Relaxed structures: Rb2CoF6

In Rb2CoF6, a fraction x of the Rb atoms was replaced by K. Every composition used one cell of 9 atoms with 2 of these sites, and the atoms and the lattice relaxed.

Rb2CoF6 (Fm-3m), spin-polarized, relaxed in PBEsol (GPAW) (doubtful):
{"group": "Fm-3m", "cell": {"a": 8.391}, "sites": [["Co", "4a", 0, 0, 0], ["F", "24e", 0, 0, 0.2144], ["Rb", "8c", 0.25, 0.25, 0.25]]}

KRbCoF6 (F-43m), spin-polarized, relaxed in PBEsol (GPAW) (doubtful):
{"group": "F-43m", "cell": {"a": 8.242}, "sites": [["Co", "4a", 0, 0, 0], ["F", "24f", 0, 0, 0.2182], ["K", "4c", 0.25, 0.25, 0.25], ["Rb", "4d", 0.25, 0.25, 0.75]]}

KRbCoF6 (F-43m), spin-polarized, relaxed in TM (VASP) (doubtful):
{"group": "F-43m", "cell": {"a": 8.118}, "sites": [["Co", "4a", 0, 0, 0], ["F", "24f", 0, 0, 0.2223], ["K", "4d", 0.25, 0.25, 0.75], ["Rb", "4c", 0.25, 0.25, 0.25]]}

K2CoF6 (Fm-3m), spin-polarized, relaxed in r2SCAN (our DFT code):
{"group": "Fm-3m", "cell": {"a": 8.148}, "sites": [["Co", "4a", 0, 0, 0], ["F", "24e", 0, 0, 0.2268], ["K", "8c", 0.25, 0.25, 0.25]]}

K2CoF6 (Fm-3m), spin-polarized, relaxed in PBEsol (GPAW) (doubtful):
{"group": "Fm-3m", "cell": {"a": 8.054}, "sites": [["Co", "4a", 0, 0, 0], ["F", "24e", 0, 0, 0.2231], ["K", "8c", 0.25, 0.25, 0.25]]}
